Relaxed structures: In8P7As

One point defect at a time was put into In8P7As: As-on-In antisite (site 3 of 4); P interstitial; Li interstitial. The perfect cell has 32 atoms. Its lattice was held, and the atoms relaxed.

A neutral As-on-In antisite (site 3 of 4) in In8P7As (Pmmm), 32-atom cell, relaxed in r2SCAN:
{"group": "Cmm2", "cell": {"a": 7.785, "b": 22.233, "c": 7.772}, "sites": [["As", "2b", 0, 0.5, 0.7758], ["As", "4c", 0.25, 0.25, 0.4982], ["In", "2a", 0, 0, 0.2696], ["In", "2a", 0, 0, 0.7543], ["In", "2b", 0, 0.5, 0.2567], ["In", "4e", 0, 0.2503, 0.7569], ["In", "4e", 0, 0.2503, 0.2406], ["In", "8f", 0.248, 0.3781, 0.5017], ["In", "8f", 0.2496, 0.3759, 0.9996], ["P", "4c", 0.25, 0.25, 0.9992], ["P", "4d", 0.2324, 0.5, 0.9849], ["P", "4d", 0.2499, 0.5, 0.4977], ["P", "4e", 0, 0.1203, 0.2416], ["P", "4e", 0, 0.1256, 0.7477], ["P", "4e", 0, 0.3743, 0.2499], ["P", "4e", 0, 0.3804, 0.7526]]}

A neutral As-on-In antisite (site 3 of 4) in In8P7As (Pmmm), 32-atom cell, relaxed in PBEsol:
{"group": "Cmm2", "cell": {"a": 7.742, "b": 21.978, "c": 7.749}, "sites": [["As", "2a", 0, 0, 0.7645], ["As", "4c", 0.25, 0.25, 0.4983], ["In", "2a", 0, 0, 0.253], ["In", "2b", 0, 0.5, 0.2612], ["In", "2b", 0, 0.5, 0.7534], ["In", "4e", 0, 0.2491, 0.7572], ["In", "4e", 0, 0.2508, 0.2396], ["In", "8f", 0.2488, 0.1221, 0.5019], ["In", "8f", 0.2494, 0.124, 0.9998], ["P", "4c", 0.25, 0.25, 0.9983], ["P", "4d", 0.2357, 0, 0.9857], ["P", "4d", 0.2466, 0, 0.5035], ["P", "4e", 0, 0.1192, 0.7516], ["P", "4e", 0, 0.1253, 0.2498], ["P", "4e", 0, 0.3739, 0.7503], ["P", "4e", 0, 0.3782, 0.2464]]}

A neutral P interstitial in In8P7As (Pmmm), 32-atom cell, relaxed in r2SCAN:
33
Lattice="7.785 0 0 0 -7.7723 0 3.8925 0 -11.1165" pbc="T T T"
As 5.691 -3.909 -11.057
As 9.542 -3.909 -11.115
P 5.587 -0.023 -11.073
P 4.975 -0.023 -9.001
P 7.843 -5.749 -8.488
P 7.843 -2.069 -8.488
P 3.928 -5.956 -8.412
P 3.928 -1.861 -8.412
In 9.729 -0.023 -8.432
In 5.872 -3.909 -8.314
In 9.69 -3.909 -8.342
In 6.855 -0.023 -7.418
P 2.145 -3.909 -5.693
P 9.591 -0.023 -5.686
In 3.906 -5.909 -5.601
P 5.873 -3.909 -5.623
In 3.906 -1.908 -5.601
In 7.893 -5.675 -5.405
In 7.893 -2.143 -5.405
P 5.654 -0.023 -5.28
In 1.885 -0.023 -3.012
In 5.75 -3.909 -2.854
P 7.772 -5.827 -2.794
P 7.772 -1.99 -2.794
P 3.809 -5.898 -2.728
In 1.973 -3.909 -2.713
P 3.809 -1.92 -2.728
In 5.84 -0.023 -2.673
In 7.597 -5.793 -0.132
In 7.597 -2.024 -0.132
In 3.73 -5.945 -0.029
In 3.73 -1.872 -0.029
P 5.77 -0.023 -0.002

A neutral P interstitial in In8P7As (Pmmm), 32-atom cell, relaxed in PBEsol:
33
Lattice="7.7423 0 0 0 -7.7486 0 3.8712 0 -10.9889" pbc="T T T"
As 5.662 -3.897 -10.951
P 9.59 -0.023 -10.968
P 4.944 -0.023 -8.915
P 7.814 -5.699 -8.372
P 7.814 -2.095 -8.372
P 3.919 -5.91 -8.321
P 3.919 -1.884 -8.321
In 9.693 -0.023 -8.31
In 5.839 -3.897 -8.214
In 9.701 -3.897 -8.229
In 6.832 -0.023 -7.347
P 2.14 -3.897 -5.565
P 9.538 -0.023 -5.618
In 3.875 -5.901 -5.532
P 5.807 -3.897 -5.542
In 3.875 -1.893 -5.532
In 7.835 -5.65 -5.379
In 7.835 -2.144 -5.379
P 5.623 -0.023 -5.211
In 1.875 -0.023 -2.965
P 7.74 -5.804 -2.765
In 5.73 -3.897 -2.825
P 7.74 -1.99 -2.765
P 3.809 -5.894 -2.701
In 1.98 -3.897 -2.725
P 3.809 -1.9 -2.701
In 5.829 -0.023 -2.63
In 7.532 -5.768 -0.116
In 7.532 -2.026 -0.116
In 3.684 -5.949 -0.022
As 5.569 -3.897 -0.021
In 3.684 -1.845 -0.022
P 1.664 -0.023 -0.008

A neutral Li interstitial in In8P7As (Pmmm), 32-atom cell, relaxed in r2SCAN:
{"group": "Amm2", "cell": {"a": 7.772, "b": 7.785, "c": 22.233}, "sites": [["As", "4d", 0, 0.2471, 0.0028], ["In", "4c", 0.2303, 0, 0.2594], ["In", "4c", 0.2523, 0, 0.5019], ["In", "4c", 0.2571, 0, 0.7517], ["In", "4c", 0.2614, 0, 0.002], ["In", "4d", 0, 0.2438, 0.13], ["In", "4d", 0, 0.2442, 0.8767], ["In", "4e", 0.5, 0.2297, 0.6202], ["In", "4e", 0.5, 0.2466, 0.3744], ["Li", "2b", 0.5, 0, 0.1897], ["P", "4c", 0.2458, 0, 0.6278], ["P", "4c", 0.2469, 0, 0.3784], ["P", "4c", 0.2519, 0, 0.1255], ["P", "4c", 0.2539, 0, 0.8772], ["P", "4d", 0, 0.245, 0.7524], ["P", "4e", 0.5, 0.2452, 0.4997], ["P", "4e", 0.5, 0.2493, 0.2529]]}

A neutral Li interstitial in In8P7As (Pmmm), 32-atom cell, relaxed in PBEsol:
{"group": "Amm2", "cell": {"a": 7.749, "b": 7.742, "c": 21.978}, "sites": [["As", "4d", 0, 0.246, 0.9973], ["In", "4c", 0.2294, 0, 0.7416], ["In", "4c", 0.2527, 0, 0.4978], ["In", "4c", 0.2572, 0, 0.2481], ["In", "4c", 0.2628, 0, 0.998], ["In", "4d", 0, 0.2438, 0.8699], ["In", "4d", 0, 0.2441, 0.1237], ["In", "4e", 0.5, 0.229, 0.379], ["In", "4e", 0.5, 0.246, 0.6254], ["Li", "2b", 0.5, 0, 0.8103], ["P", "4c", 0.244, 0, 0.3726], ["P", "4c", 0.2466, 0, 0.6214], ["P", "4c", 0.2508, 0, 0.8743], ["P", "4c", 0.2544, 0, 0.1227], ["P", "4d", 0, 0.2428, 0.2473], ["P", "4e", 0.5, 0.2453, 0.5005], ["P", "4e", 0.5, 0.2495, 0.2474]]}
